Crystal record: SiGe2S4 (P-1)

SiGe2S4 was derived from Ge3Te4 (C2/m) by replacing 33.3% of the Ge by Si in an ordered pattern, then rearranging the Si and Ge atoms into a pattern of space group P-1, then replacing Te by S.

How was it computed?
GPAW relaxed the cell in PBEsol, with GPAW's PBE PAW data sets, plane waves to 450 eV, Gaussian smearing of 0.1 eV. That geometry also served for the hybrid HSE06 (VASP). A copy was also relaxed with the machine-learned potential PET-OMAD-S.

Computing times, on virtual CPUs of a shared Intel Xeon server
Method | k-points | One run
PBEsol (GPAW) | 5×5×5 | 2.8 min on 6 CPUs
r2SCAN-L (VASP) | 5×5×5 | not given
HSE06 (VASP) | 3×3×3 | not given
PET-OMAD-S | n/a | under 1 s on 1 CPU
One run is the wall time to compute the 14-atom cell from scratch, at fixed geometry with those k-points, plus any analysis of its bands, orbitals and charges, which differs between methods.

An atom moved by 1.2 Å as the cell relaxed, so its bonds may not be those that it was built with. The cell's proportions changed by 27% as it relaxed. The formation energy's elemental references include the S8 molecule.

Where are the atoms?
data_SiGe2S4
_symmetry_space_group_name_H-M 'P-1'
_symmetry_Int_Tables_number 2
_cell_length_a 6.818
_cell_length_b 7.048
_cell_length_c 7.954
_cell_angle_alpha 67.04
_cell_angle_beta 82.04
_cell_angle_gamma 64.62
loop_
_atom_site_label
_atom_site_fract_x
_atom_site_fract_y
_atom_site_fract_z
Ge1 0.2382 0.2325 0.9772
Si1 0.1258 0.6189 0.5018
Ge2 0.6869 0.0843 0.3939
S1 0.063 0.944 0.3019
S2 0.6373 0.498 0.293
S3 0.174 0.391 0.3651
S4 0.5947 0.0972 0.1023

What does the calculation predict?
Method | Band gap (eV) | Formation energy (eV/atom) | Volume per atom (Å³) | Bulk modulus (GPa)
PBEsol | 1.60 | −0.395 | 22.70 | n/a
HSE06 | 2.42 | n/a | n/a | n/a
PET-OMAD-S | n/a | −0.393 | 22.88 | 17

In PBEsol the gap is indirect; the valence edge is mainly S p and Ge s.

What is known of its stability?
At 0 K, PET-OMAD-S finds no imaginary vibration at the zone centre.